Relaxed structures: K2OsCl4Br2

Hydrostatic pressure was applied to K2OsCl4Br2. The atoms and the lattice relaxed at each pressure.

K2OsCl4Br2 (Imm2), at 0.5 GPa, spin-polarized, relaxed in PBEsol (VASP):
{"group": "Imm2", "cell": {"a": 6.981, "b": 9.686, "c": 6.931}, "sites": [["Br", "4c", 0.2487, 0, 0.7518], ["Cl", "4c", 0.2369, 0, 0.2409], ["Cl", "4d", 0, 0.2395, 0.0027], ["K", "4d", 0, 0.2507, 0.5028], ["Os", "2a", 0, 0, 0.0036]]}

K2OsCl4Br2 (Imm2), at 1 GPa, spin-polarized, relaxed in PBEsol (VASP):
{"group": "Imm2", "cell": {"a": 6.927, "b": 9.607, "c": 6.879}, "sites": [["Br", "4c", 0.2499, 0, 0.7503], ["Cl", "4c", 0.2387, 0, 0.2425], ["Cl", "4d", 0, 0.2413, 0.0024], ["K", "4d", 0, 0.2509, 0.5029], ["Os", "2a", 0, 0, 0.0037]]}

K2OsCl4Br2 (Imm2), at 1.5 GPa, spin-polarized, relaxed in PBEsol (VASP):
{"group": "Imm2", "cell": {"a": 6.879, "b": 9.539, "c": 6.834}, "sites": [["Br", "4c", 0.249, 0.5, 0.249], ["Cl", "4c", 0.2404, 0, 0.2438], ["Cl", "4d", 0, 0.2428, 0.0022], ["K", "4d", 0, 0.251, 0.5031], ["Os", "2a", 0, 0, 0.0038]]}

K2OsCl4Br2 (Imm2), at 2 GPa, spin-polarized, relaxed in PBEsol (VASP):
{"group": "Imm2", "cell": {"a": 6.839, "b": 9.479, "c": 6.796}, "sites": [["Br", "4c", 0.2481, 0.5, 0.248], ["Cl", "4c", 0.2417, 0, 0.2449], ["Cl", "4d", 0, 0.244, 0.0021], ["K", "4d", 0, 0.251, 0.5031], ["Os", "2a", 0, 0, 0.0039]]}
